Relaxed structures: Zr3GeO8

In Zr3GeO8, one Zr atom in 6 (8-fold site) was replaced by Sc, V or Y. All runs used one cell of 24 atoms, in which the atoms and the lattice relaxed.

Sc substituting for Zr (8-fold site) in Zr3GeO8 (I-42m), 1 in 6, relaxed in PBEsol (GPAW):
{"group": "Amm2", "cell": {"a": 7.078, "b": 7.073, "c": 10.369}, "sites": [["Ge", "2a", 0, 0, 0.0024], ["Ge", "2b", 0.5, 0, 0.4971], ["O", "4c", 0.2012, 0, 0.659], ["O", "4c", 0.2149, 0, 0.9098], ["O", "4c", 0.2862, 0, 0.405], ["O", "4c", 0.3031, 0, 0.157], ["O", "4d", 0, 0.2032, 0.3445], ["O", "4d", 0, 0.2125, 0.0963], ["O", "4e", 0.5, 0.1956, 0.8398], ["O", "4e", 0.5, 0.2158, 0.5887], ["Sc", "2a", 0, 0, 0.5012], ["Zr", "2b", 0.5, 0, 0.9989], ["Zr", "8f", 0.2467, 0.2496, 0.2501]]}

V substituting for Zr (8-fold site) in Zr3GeO8 (I-42m), 1 in 6, spin-polarized, relaxed in PBEsol (GPAW):
{"group": "Amm2", "cell": {"a": 7.033, "b": 7.032, "c": 10.189}, "sites": [["Ge", "2a", 0, 0, 0.0022], ["Ge", "2b", 0.5, 0, 0.498], ["O", "4c", 0.1854, 0, 0.6513], ["O", "4c", 0.213, 0, 0.9046], ["O", "4c", 0.2813, 0, 0.407], ["O", "4c", 0.2987, 0, 0.1559], ["O", "4d", 0, 0.1871, 0.3511], ["O", "4d", 0, 0.2173, 0.0951], ["O", "4e", 0.5, 0.199, 0.8415], ["O", "4e", 0.5, 0.2147, 0.593], ["V", "2a", 0, 0, 0.5006], ["Zr", "2b", 0.5, 0, 0.9995], ["Zr", "8f", 0.2464, 0.2498, 0.2501]]}

Y substituting for Zr (8-fold site) in Zr3GeO8 (I-42m), 1 in 6, spin-polarized, relaxed in PBEsol (GPAW):
{"group": "Amm2", "cell": {"a": 7.114, "b": 7.118, "c": 10.526}, "sites": [["Ge", "2a", 0, 0, 0.0019], ["Ge", "2b", 0.5, 0, 0.4975], ["O", "4c", 0.2113, 0, 0.665], ["O", "4c", 0.2167, 0, 0.9141], ["O", "4c", 0.2914, 0, 0.402], ["O", "4c", 0.3067, 0, 0.1575], ["O", "4d", 0, 0.2072, 0.098], ["O", "4d", 0, 0.2135, 0.3392], ["O", "4e", 0.5, 0.1932, 0.8387], ["O", "4e", 0.5, 0.2167, 0.586], ["Y", "2a", 0, 0, 0.5016], ["Zr", "2b", 0.5, 0, 0.9981], ["Zr", "8f", 0.2508, 0.2488, 0.25]]}
